Relaxed structures: Pb3ZrTi2O9

In Pb3ZrTi2O9, a fraction x of the Ti atoms was replaced by Sn. Every composition used one cell of 15 atoms with 2 of these sites, and the atoms and the lattice relaxed.

Pb3ZrTi2O9 (Pm), relaxed in LDA (CP2K):
{"group": "Pm", "cell": {"a": 5.719, "b": 3.934, "c": 8.844, "beta": 106.25}, "sites": [["O", "1a", 0.1628, 0, 0.3282], ["O", "1a", 0.5001, 0, 0.0103], ["O", "1a", 0.8042, 0, 0.6629], ["O", "1b", 0.0042, 0.5, 0.4902], ["O", "1b", 0.1913, 0.5, 0.85], ["O", "1b", 0.3296, 0.5, 0.1683], ["O", "1b", 0.5014, 0.5, 0.5028], ["O", "1b", 0.6526, 0.5, 0.8384], ["O", "1b", 0.8306, 0.5, 0.171], ["Pb", "1a", 0.0912, 0, 0.0432], ["Pb", "1a", 0.4121, 0, 0.7125], ["Pb", "1a", 0.7558, 0, 0.3467], ["Ti", "1b", 0.2228, 0.5, 0.3569], ["Ti", "1b", 0.5417, 0.5, 0.0228], ["Zr", "1b", 0.88, 0.5, 0.6861]]}

Pb3ZrTiSnO9 (Pm), relaxed in PBEsol (Quantum ESPRESSO):
{"group": "Pm", "cell": {"a": 5.838, "b": 4.039, "c": 9.04, "beta": 107.38}, "sites": [["O", "1a", 0.1728, 0, 0.3389], ["O", "1a", 0.4881, 0, 0.0225], ["O", "1a", 0.8121, 0, 0.6591], ["O", "1b", 0.0223, 0.5, 0.5002], ["O", "1b", 0.1846, 0.5, 0.8522], ["O", "1b", 0.3177, 0.5, 0.1729], ["O", "1b", 0.5025, 0.5, 0.5037], ["O", "1b", 0.6535, 0.5, 0.8277], ["O", "1b", 0.8421, 0.5, 0.1866], ["Pb", "1a", 0.0824, 0, 0.0502], ["Pb", "1a", 0.4163, 0, 0.6812], ["Pb", "1a", 0.7603, 0, 0.3405], ["Sn", "1b", 0.5261, 0.5, 0.0144], ["Ti", "1b", 0.2184, 0.5, 0.3573], ["Zr", "1b", 0.8811, 0.5, 0.6827]]}

Pb3ZrTiSnO9 (Pm), relaxed in LDA (CP2K):
{"group": "Pm", "cell": {"a": 5.779, "b": 3.996, "c": 8.969, "beta": 107.81}, "sites": [["O", "1a", 0.1703, 0, 0.3385], ["O", "1a", 0.4894, 0, 0.0306], ["O", "1a", 0.8088, 0, 0.6596], ["O", "1b", 0.0247, 0.5, 0.502], ["O", "1b", 0.1859, 0.5, 0.8552], ["O", "1b", 0.3162, 0.5, 0.1721], ["O", "1b", 0.5019, 0.5, 0.5041], ["O", "1b", 0.653, 0.5, 0.828], ["O", "1b", 0.8405, 0.5, 0.1901], ["Pb", "1a", 0.0888, 0, 0.0481], ["Pb", "1a", 0.4158, 0, 0.673], ["Pb", "1a", 0.7591, 0, 0.3386], ["Sn", "1b", 0.5297, 0.5, 0.0132], ["Ti", "1b", 0.2145, 0.5, 0.3546], ["Zr", "1b", 0.8818, 0.5, 0.6826]]}

Pb3ZrSn2O9 (Amm2), relaxed in LDA (CP2K):
{"group": "Amm2", "cell": {"a": 4.054, "b": 17.247, "c": 5.83}, "sites": [["O", "2a", 0, 0, 0.8514], ["O", "4d", 0, 0.1758, 0.3603], ["O", "4e", 0.5, 0.0804, 0.0848], ["O", "4e", 0.5, 0.0864, 0.5715], ["O", "4e", 0.5, 0.239, 0.6165], ["Pb", "2a", 0, 0, 0.2438], ["Pb", "4d", 0, 0.1725, 0.7627], ["Sn", "4e", 0.5, 0.1656, 0.3128], ["Zr", "2b", 0.5, 0, 0.7973]]}
